Relaxed structures: Cs4KH5

Films of Cs4KH5 with (11-20) faces were cut to different thicknesses. Each has the bulk's composition, and bare surfaces. Indices refer to the conventional cell of the ordered crystal (R-3m). The in-plane lattice was held at the bulk's, and all atoms relaxed.

Cs4KH5 (R-3m), relaxed in PBEsol (VASP):
{"group": "R-3m", "cell": {"a": 4.322, "c": 53.404}, "sites": [["Cs", "6c", 0, 0, 0.2011], ["Cs", "6c", 0, 0, 0.3968], ["H", "3b", 0, 0, 0.5], ["H", "6c", 0, 0, 0.0978], ["H", "6c", 0, 0, 0.3049], ["K", "3a", 0, 0, 0]]}

Cs4KH5 (R-3m), relaxed in LDA (SIESTA):
{"group": "R-3m", "cell": {"a": 4.231, "c": 52.211}, "sites": [["Cs", "6c", 0, 0, 0.2012], ["Cs", "6c", 0, 0, 0.3966], ["H", "3b", 0, 0, 0.5], ["H", "6c", 0, 0, 0.0977], ["H", "6c", 0, 0, 0.3054], ["K", "3a", 0, 0, 0]]}

The (11-20) surface of Cs4KH5 (R-3m), 4.3 Å film, relaxed in HSE06 (VASP):
20
Lattice="18.3368 -0.0054 0 -1.0624 7.5787 0 0 0 15.1611" pbc="T T F"
Cs 14.627 0.718 6.444
Cs 2.647 6.855 6.444
Cs 6.983 2.316 6.497
Cs 10.291 5.257 6.497
H 9.168 -0.003 6.801
H 1.442 1.748 6.834
H 15.832 5.826 6.834
H 12.481 2.98 6.854
H 4.794 4.593 6.854
K -0.531 3.789 7.05
K 0 0 8.111
H 5.325 0.804 8.307
H 16.364 2.036 8.327
H 0.911 5.537 8.327
H 11.95 6.77 8.307
H 8.637 3.787 8.36
Cs 10.822 1.468 8.664
Cs 3.178 3.066 8.717
Cs 14.096 4.507 8.717
Cs 6.452 6.106 8.664

The (11-20) surface of Cs4KH5 (R-3m), 4.3 Å film, relaxed in PBEsol (VASP):
20
Lattice="17.9753 0 0 -1.0393 7.4138 0 0 0 15.1611" pbc="T T F"
Cs 14.341 0.685 6.439
Cs 2.595 6.729 6.439
Cs 6.849 2.278 6.49
Cs 10.087 5.136 6.49
H 8.988 0 6.811
H 1.426 1.7 6.846
H 15.51 5.713 6.846
H 12.232 2.902 6.87
H 4.704 4.511 6.87
K -0.52 3.707 7.005
K 0 0 8.156
H 5.223 0.804 8.291
H 16.03 2.007 8.315
H 8.468 3.707 8.35
H 0.906 5.407 8.315
H 11.713 6.609 8.291
Cs 10.607 1.429 8.671
Cs 3.114 3.022 8.722
Cs 13.822 4.392 8.722
Cs 6.329 5.985 8.671

The (11-20) surface of Cs4KH5 (R-3m), 4.3 Å film, relaxed in r2SCAN (VASP):
20
Lattice="18.3388 0.0098 0 -1.0563 7.5349 0 0 0 15.1611" pbc="T T F"
Cs 14.644 0.696 6.423
Cs 2.638 6.848 6.423
Cs 6.986 2.32 6.479
Cs 10.297 5.225 6.479
H 9.169 0.005 6.763
H 1.431 1.743 6.812
H 12.488 2.956 6.827
H 4.794 4.588 6.827
H 15.852 5.802 6.812
K -0.528 3.767 7.022
K 0 0 8.139
H 5.322 0.821 8.334
H 16.38 2.034 8.349
H 0.903 5.511 8.349
H 11.96 6.724 8.334
H 8.641 3.772 8.398
Cs 10.825 1.458 8.682
Cs 3.166 3.081 8.738
Cs 14.116 4.464 8.738
Cs 6.458 6.087 8.682

The (11-20) surface of Cs4KH5 (R-3m), 4.3 Å film, relaxed in LDA (SIESTA):
20
Lattice="17.5748 -0.0029 0 -1.0173 7.2572 0 0 0 15.1611" pbc="T T F"
Cs 14.017 0.639 6.46
Cs 6.701 2.224 6.5
Cs 9.856 5.03 6.5
Cs 2.541 6.615 6.46
H 8.787 -0.001 6.814
H 11.95 2.828 6.85
H 4.607 4.426 6.85
H 1.403 1.659 6.856
H 15.154 5.596 6.856
K -0.509 3.629 7.007
K 0 0 8.154
H 5.116 0.797 8.311
H 15.663 1.967 8.305
H 8.279 3.627 8.347
H 0.895 5.287 8.305
H 11.442 6.457 8.311
Cs 10.365 1.401 8.662
Cs 3.049 2.986 8.701
Cs 13.508 4.268 8.701
Cs 6.193 5.853 8.662

The (11-20) surface of Cs4KH5 (R-3m), 6.5 Å film, relaxed in HSE06 (VASP):
30
Lattice="18.3368 -0.0054 0 -1.0624 7.5787 0 0 0 17.3222" pbc="T T F"
Cs 14.848 0.684 6.441
Cs 2.426 6.889 6.441
Cs 6.984 2.247 6.472
H 12.546 2.986 6.477
H 4.729 4.587 6.477
Cs 10.29 5.327 6.472
H 9.168 -0.003 6.576
H 1.224 1.66 6.722
H 16.05 5.913 6.722
K -0.531 3.789 6.86
K 0 0 8.661
H 5.258 0.776 8.661
Cs 10.889 1.514 8.661
H 16.319 2.198 8.661
Cs 3.16 3.103 8.661
H 8.637 3.787 8.661
Cs 14.115 4.47 8.661
H 0.956 5.375 8.661
Cs 6.386 6.059 8.661
H 12.016 6.797 8.661
K -0.531 3.789 10.463
H 1.224 1.66 10.6
H 16.05 5.913 10.6
H 9.168 -0.003 10.746
H 12.546 2.986 10.845
H 4.729 4.587 10.845
Cs 14.848 0.684 10.881
Cs 6.984 2.247 10.85
Cs 10.29 5.327 10.85
Cs 2.426 6.889 10.881

The (11-20) surface of Cs4KH5 (R-3m), 6.5 Å film, relaxed in PBEsol (VASP):
30
Lattice="17.9753 0 0 -1.0393 7.4138 0 0 0 17.3222" pbc="T T F"
Cs 14.549 0.655 6.479
Cs 6.849 2.202 6.516
H 12.297 2.908 6.502
H 4.639 4.506 6.502
Cs 10.087 5.212 6.516
Cs 2.387 6.759 6.479
H 8.988 0 6.619
H 1.213 1.617 6.762
H 15.723 5.797 6.762
K -0.52 3.707 6.872
K 0 0 8.661
H 5.166 0.768 8.661
Cs 10.676 1.488 8.661
H 15.996 2.145 8.661
Cs 3.116 3.052 8.661
H 8.468 3.707 8.661
Cs 13.82 4.362 8.661
H 0.94 5.268 8.661
Cs 6.26 5.926 8.661
H 11.77 6.646 8.661
K -0.52 3.707 10.45
H 1.213 1.617 10.56
H 15.723 5.797 10.56
H 8.988 0 10.703
Cs 14.549 0.655 10.843
Cs 6.849 2.202 10.807
H 12.297 2.908 10.82
H 4.639 4.506 10.82
Cs 10.087 5.212 10.807
Cs 2.387 6.759 10.843

The (11-20) surface of Cs4KH5 (R-3m), 6.5 Å film, relaxed in r2SCAN (VASP):
30
Lattice="18.3388 0.0098 0 -1.0563 7.5349 0 0 0 17.3222" pbc="T T F"
Cs 14.868 0.672 6.433
Cs 2.414 6.873 6.433
Cs 6.983 2.243 6.473
H 12.556 2.966 6.452
H 4.727 4.578 6.452
Cs 10.3 5.302 6.473
H 9.169 0.005 6.568
H 1.217 1.652 6.724
H 16.066 5.892 6.724
K -0.528 3.767 6.866
K 0 0 8.661
H 5.254 0.78 8.661
Cs 10.898 1.515 8.661
H 16.345 2.192 8.661
Cs 3.166 3.106 8.661
H 8.641 3.772 8.661
Cs 14.117 4.439 8.661
H 0.938 5.353 8.661
Cs 6.385 6.03 8.661
H 12.028 6.765 8.661
K -0.528 3.767 10.457
H 1.217 1.652 10.598
H 16.066 5.892 10.598
H 9.169 0.005 10.754
Cs 6.983 2.243 10.849
Cs 10.3 5.302 10.849
Cs 14.868 0.672 10.889
H 12.556 2.966 10.87
H 4.727 4.578 10.87
Cs 2.414 6.873 10.889

The (11-20) surface of Cs4KH5 (R-3m), 6.5 Å film, relaxed in LDA (SIESTA):
30
Lattice="17.5748 -0.0029 0 -1.0173 7.2572 0 0 0 17.3222" pbc="T T F"
Cs 14.23 0.632 6.533
H 12.033 2.844 6.519
H 4.525 4.41 6.519
Cs 2.327 6.622 6.533
H 8.787 -0.001 6.635
Cs 6.687 2.161 6.571
Cs 9.871 5.093 6.571
H 1.171 1.568 6.779
H 15.386 5.686 6.779
K -0.509 3.629 6.912
K 0 0 8.661
H 5.046 0.746 8.661
Cs 10.442 1.456 8.661
H 15.65 2.101 8.661
Cs 3.042 2.983 8.661
H 8.279 3.627 8.661
Cs 13.515 4.272 8.661
H 0.908 5.153 8.661
Cs 6.115 5.798 8.661
H 11.512 6.509 8.661
K -0.509 3.629 10.41
H 1.171 1.568 10.544
H 15.386 5.686 10.544
H 8.787 -0.001 10.687
Cs 14.23 0.632 10.789
Cs 6.687 2.161 10.752
H 12.033 2.844 10.803
H 4.525 4.41 10.803
Cs 9.871 5.093 10.752
Cs 2.327 6.622 10.789

The (11-20) surface of Cs4KH5 (R-3m), 8.6 Å film, relaxed in HSE06 (VASP):
40
Lattice="18.3368 -0.0054 0 -1.0624 7.5787 0 0 0 19.4833" pbc="T T F"
Cs 14.822 0.721 6.382
Cs 6.963 2.276 6.351
Cs 10.311 5.297 6.351
Cs 2.452 6.853 6.382
H 9.168 -0.003 6.587
H 12.542 2.972 6.563
H 4.733 4.602 6.563
H 1.288 1.64 6.8
H 15.987 5.933 6.8
K -0.531 3.789 6.985
H 5.295 0.771 8.334
H 11.979 6.802 8.334
H 8.637 3.787 8.364
K 0 0 8.542
Cs 10.84 1.498 8.565
H 16.346 2.19 8.555
Cs 3.17 3.08 8.646
Cs 14.104 4.493 8.646
H 0.928 5.384 8.555
Cs 6.435 6.076 8.565
Cs 14.636 0.704 10.837
Cs 2.639 6.87 10.837
H 1.46 1.594 10.928
Cs 6.966 2.286 10.918
K -0.531 3.789 10.941
Cs 10.309 5.287 10.918
H 15.815 5.979 10.928
H 9.168 -0.003 11.119
H 12.51 3.013 11.149
H 4.764 4.561 11.149
K 0 0 12.498
H 16.518 2.144 12.683
H 0.757 5.43 12.683
H 5.264 0.812 12.92
H 8.637 3.787 12.896
H 12.011 6.761 12.92
Cs 10.843 1.508 13.132
Cs 2.984 3.063 13.101
Cs 14.291 4.51 13.101
Cs 6.432 6.065 13.132

The (11-20) surface of Cs4KH5 (R-3m), 8.6 Å film, relaxed in PBEsol (VASP):
40
Lattice="17.9753 0 0 -1.0393 7.4138 0 0 0 19.4833" pbc="T T F"
Cs 14.529 0.693 6.449
Cs 6.831 2.236 6.407
Cs 10.105 5.178 6.407
Cs 2.407 6.721 6.449
H 12.286 2.89 6.634
H 4.65 4.523 6.634
H 8.988 0 6.672
H 1.281 1.604 6.867
H 15.655 5.81 6.867
K -0.52 3.707 6.996
H 5.202 0.769 8.367
H 8.468 3.707 8.396
H 11.734 6.645 8.367
K 0 0 8.614
Cs 10.623 1.464 8.631
H 16.028 2.148 8.587
H 0.908 5.265 8.587
Cs 6.313 5.949 8.631
Cs 3.127 3.034 8.696
Cs 13.809 4.38 8.696
Cs 14.329 0.673 10.787
Cs 2.607 6.741 10.787
H 1.428 1.559 10.897
Cs 6.833 2.242 10.853
K -0.52 3.707 10.869
Cs 10.103 5.171 10.853
H 15.508 5.855 10.897
H 8.988 0 11.087
H 12.253 2.938 11.116
H 4.683 4.476 11.116
K 0 0 12.487
H 16.174 2.103 12.616
H 0.762 5.31 12.616
H 5.17 0.817 12.849
H 8.468 3.707 12.812
H 11.766 6.597 12.849
Cs 2.927 3.014 13.035
Cs 14.009 4.4 13.035
Cs 10.624 1.471 13.076
Cs 6.312 5.943 13.076

The (11-20) surface of Cs4KH5 (R-3m), 8.6 Å film, relaxed in r2SCAN (VASP):
40
Lattice="18.3388 0.0098 0 -1.0563 7.5349 0 0 0 19.4833" pbc="T T F"
Cs 6.968 2.273 6.344
Cs 10.314 5.272 6.344
Cs 14.852 0.713 6.392
Cs 2.431 6.832 6.392
H 9.169 0.005 6.596
H 12.548 2.945 6.554
H 4.734 4.6 6.554
H 1.28 1.639 6.808
H 16.003 5.906 6.808
K -0.528 3.767 6.986
H 5.299 0.783 8.353
H 8.641 3.772 8.387
H 11.984 6.762 8.353
K 0 0 8.595
Cs 10.843 1.496 8.61
H 16.376 2.195 8.595
H 0.907 5.35 8.595
Cs 6.439 6.049 8.61
Cs 3.181 3.086 8.675
Cs 14.102 4.458 8.675
Cs 14.63 0.691 10.808
Cs 2.653 6.854 10.808
H 1.435 1.583 10.889
Cs 6.967 2.282 10.873
K -0.528 3.767 10.888
Cs 10.315 5.263 10.873
H 15.847 5.962 10.889
H 9.169 0.005 11.096
H 12.512 2.994 11.13
H 4.771 4.551 11.13
K 0 0 12.497
H 16.531 2.139 12.675
H 0.752 5.406 12.675
H 5.263 0.832 12.93
H 8.641 3.772 12.888
H 12.02 6.713 12.93
Cs 10.842 1.505 13.139
Cs 2.959 3.064 13.092
Cs 14.324 4.48 13.092
Cs 6.44 6.04 13.139

The (11-20) surface of Cs4KH5 (R-3m), 8.6 Å film, relaxed in LDA (SIESTA):
40
Lattice="17.5748 -0.0029 0 -1.0173 7.2572 0 0 0 19.4833" pbc="T T F"
Cs 14.228 0.683 6.536
Cs 6.681 2.185 6.476
Cs 9.876 5.069 6.476
Cs 2.33 6.571 6.536
H 8.787 -0.001 6.75
H 12.013 2.822 6.689
H 4.545 4.432 6.689
H 1.243 1.559 6.926
H 15.315 5.696 6.926
K -0.509 3.629 7.05
H 5.084 0.747 8.39
H 8.279 3.627 8.427
H 11.474 6.507 8.39
H 15.686 2.12 8.635
H 0.871 5.134 8.635
K 0 0 8.684
Cs 10.391 1.437 8.689
Cs 3.065 2.967 8.732
Cs 13.493 4.287 8.732
Cs 6.167 5.817 8.689
Cs 14.001 0.658 10.751
H 1.38 1.506 10.848
Cs 6.675 2.188 10.794
K -0.509 3.629 10.8
Cs 9.882 5.066 10.794
H 15.177 5.749 10.848
Cs 2.556 6.596 10.751
H 8.787 -0.001 11.057
H 11.982 2.879 11.093
H 4.575 4.375 11.093
K 0 0 12.433
H 15.823 2.067 12.557
H 0.734 5.187 12.557
H 8.279 3.627 12.734
H 5.053 0.804 12.795
H 11.504 6.451 12.795
Cs 2.838 2.942 12.948
Cs 13.719 4.312 12.948
Cs 10.385 1.441 13.007
Cs 6.173 5.814 13.007
